Relaxed structures: Hf2NbTe6

In Hf2NbTe6, a fraction x of the Hf atoms was replaced by Ti. Every composition used one cell of 9 atoms with 2 of these sites, and the atoms and the lattice relaxed.

Hf2NbTe6 (C2/m), relaxed in r2SCAN+D3(BJ) (our DFT code):
{"group": "C2/m", "cell": {"a": 17.845, "b": 3.853, "c": 8.297, "beta": 108.94}, "sites": [["Hf", "4i", 0.1645, 0.5, 0.3285], ["Nb", "2a", 0, 0, 0], ["Te", "4i", 0.0034, 0.5, 0.7534], ["Te", "4i", 0.1651, 0, 0.5852], ["Te", "4i", 0.1663, 0, 0.0758]]}

Hf2NbTe6 (C2/m), relaxed in rVV10 (our DFT code):
{"group": "C2/m", "cell": {"a": 17.964, "b": 3.896, "c": 8.342, "beta": 108.54}, "sites": [["Hf", "4i", 0.1641, 0.5, 0.3278], ["Nb", "2a", 0, 0, 0], ["Te", "4i", 0.0044, 0.5, 0.751], ["Te", "4i", 0.1644, 0, 0.5872], ["Te", "4i", 0.1672, 0, 0.0734]]}

Hf2NbTe6 (C2/m), relaxed in BEEF-vdW (VASP):
{"group": "C2/m", "cell": {"a": 18.295, "b": 3.872, "c": 8.54, "beta": 110.74}, "sites": [["Hf", "4i", 0.1642, 0.5, 0.3278], ["Nb", "2a", 0, 0, 0], ["Te", "4i", 0.0024, 0.5, 0.7569], ["Te", "4i", 0.1653, 0, 0.0791], ["Te", "4i", 0.1663, 0, 0.5817]]}

Hf2NbTe6 (C2/m), relaxed in r2SCAN+rVV10 (our DFT code):
{"group": "C2/m", "cell": {"a": 17.873, "b": 3.856, "c": 8.31, "beta": 109.02}, "sites": [["Hf", "4i", 0.1645, 0.5, 0.3284], ["Nb", "2a", 0, 0, 0], ["Te", "4i", 0.0034, 0.5, 0.7535], ["Te", "4i", 0.1651, 0, 0.5851], ["Te", "4i", 0.1662, 0, 0.0759]]}

Hf2NbTe6 (C2/m), relaxed in HSE06+D3(BJ) (our DFT code):
{"group": "C2/m", "cell": {"a": 17.226, "b": 3.742, "c": 7.995, "beta": 108.32}, "sites": [["Hf", "4i", 0.1646, 0.5, 0.328], ["Nb", "2a", 0, 0, 0], ["Te", "4i", 0.0066, 0.5, 0.7461], ["Te", "4i", 0.1616, 0, 0.5935], ["Te", "4i", 0.169, 0, 0.0663]]}

Hf2NbTe6 (C2/m), relaxed in optB88-vdW (CP2K):
{"group": "C2/m", "cell": {"a": 18.102, "b": 3.908, "c": 8.422, "beta": 108.95}, "sites": [["Hf", "4i", 0.1642, 0.5, 0.3283], ["Nb", "2a", 0, 0, 0], ["Te", "4i", 0.0029, 0.5, 0.7535], ["Te", "4i", 0.1657, 0, 0.5836], ["Te", "4i", 0.1664, 0, 0.0781]]}

HfTiNbTe6 (Cm), relaxed in rVV10 (our DFT code):
{"group": "Cm", "cell": {"a": 17.798, "b": 3.836, "c": 8.297, "beta": 109.16}, "sites": [["Hf", "2a", 0.334, 0, 0.6687], ["Nb", "2a", 0.0025, 0, 0.0043], ["Te", "2a", 0.0053, 0.5, 0.7505], ["Te", "2a", 0.162, 0, 0.5756], ["Te", "2a", 0.1692, 0, 0.0843], ["Te", "2a", 0.3322, 0.5, 0.4068], ["Te", "2a", 0.3324, 0.5, 0.9279], ["Te", "2a", 0.4989, 0, 0.2552], ["Ti", "2a", 0.1634, 0.5, 0.3267]]}

HfTiNbTe6 (Cm), relaxed in BEEF-vdW (VASP):
{"group": "Cm", "cell": {"a": 18.126, "b": 3.813, "c": 8.474, "beta": 111.24}, "sites": [["Hf", "2a", 0.166, 0.5, 0.3311], ["Nb", "2a", 0.4977, 0.5, 0.996], ["Te", "2a", 0.1657, 0, 0.0768], ["Te", "2a", 0.1696, 0, 0.5882], ["Te", "2a", 0.3329, 0.5, 0.9112], ["Te", "2a", 0.3359, 0.5, 0.4287], ["Te", "2a", 0.4967, 0, 0.2446], ["Te", "2a", 0.4991, 0, 0.7502], ["Ti", "2a", 0.3365, 0, 0.6733]]}

HfTiNbTe6 (Cm), relaxed in r2SCAN+rVV10 (our DFT code):
{"group": "Cm", "cell": {"a": 17.709, "b": 3.798, "c": 8.256, "beta": 109.69}, "sites": [["Hf", "2a", 0.1663, 0.5, 0.3317], ["Nb", "2a", 0.4976, 0.5, 0.9961], ["Te", "2a", 0, 0.5, 0.7473], ["Te", "2a", 0.1667, 0, 0.0744], ["Te", "2a", 0.1685, 0, 0.5912], ["Te", "2a", 0.3317, 0.5, 0.9135], ["Te", "2a", 0.3371, 0.5, 0.4259], ["Te", "2a", 0.4957, 0, 0.2474], ["Ti", "2a", 0.3362, 0, 0.6725]]}

HfTiNbTe6 (Cm), relaxed in HSE06+D3(BJ) (our DFT code):
{"group": "Cm", "cell": {"a": 17.028, "b": 3.68, "c": 7.934, "beta": 108.95}, "sites": [["Hf", "2a", 0.3345, 0, 0.6698], ["Nb", "2a", 0.0012, 0, 0.0022], ["Te", "2a", 0.0082, 0.5, 0.7446], ["Te", "2a", 0.1594, 0, 0.5808], ["Te", "2a", 0.1709, 0, 0.0793], ["Te", "2a", 0.3298, 0.5, 0.9354], ["Te", "2a", 0.3345, 0.5, 0.4002], ["Te", "2a", 0.4974, 0, 0.2603], ["Ti", "2a", 0.1641, 0.5, 0.3274]]}

HfTiNbTe6 (Cm), relaxed in optB88-vdW (CP2K):
{"group": "Cm", "cell": {"a": 17.924, "b": 3.855, "c": 8.382, "beta": 109.55}, "sites": [["Hf", "2a", 0.3335, 0, 0.6679], ["Nb", "2a", 0.0028, 0, 0.0042], ["Te", "2a", 0.0002, 0.5, 0.2516], ["Te", "2a", 0.0038, 0.5, 0.7529], ["Te", "2a", 0.1633, 0, 0.5724], ["Te", "2a", 0.1684, 0, 0.0891], ["Te", "2a", 0.3314, 0.5, 0.4114], ["Te", "2a", 0.333, 0.5, 0.9227], ["Ti", "2a", 0.1637, 0.5, 0.3277]]}

Ti2NbTe6 (C2/m), relaxed in BEEF-vdW (VASP):
{"group": "C2/m", "cell": {"a": 17.951, "b": 3.749, "c": 8.393, "beta": 111.78}, "sites": [["Nb", "2a", 0, 0, 0], ["Te", "4i", 0.0004, 0.5, 0.2521], ["Te", "4i", 0.1677, 0, 0.0866], ["Te", "4i", 0.1677, 0, 0.5783], ["Ti", "4i", 0.1656, 0.5, 0.3304]]}

Ti2NbTe6 (C2/m), relaxed in HSE06+D3(BJ) (our DFT code):
{"group": "C2/m", "cell": {"a": 16.872, "b": 3.618, "c": 7.836, "beta": 109.57}, "sites": [["Nb", "2a", 0, 0, 0], ["Te", "4i", 0.0033, 0.5, 0.7364], ["Te", "4i", 0.1641, 0, 0.5886], ["Te", "4i", 0.1717, 0, 0.0762], ["Ti", "4i", 0.1653, 0.5, 0.3298]]}

Ti2NbTe6 (C2/m), relaxed in optB88-vdW (CP2K):
{"group": "C2/m", "cell": {"a": 17.783, "b": 3.796, "c": 8.316, "beta": 110.16}, "sites": [["Nb", "2a", 0, 0, 0], ["Te", "4i", 0.0002, 0.5, 0.7464], ["Te", "4i", 0.1672, 0, 0.5785], ["Te", "4i", 0.1688, 0, 0.0873], ["Ti", "4i", 0.1658, 0.5, 0.331]]}
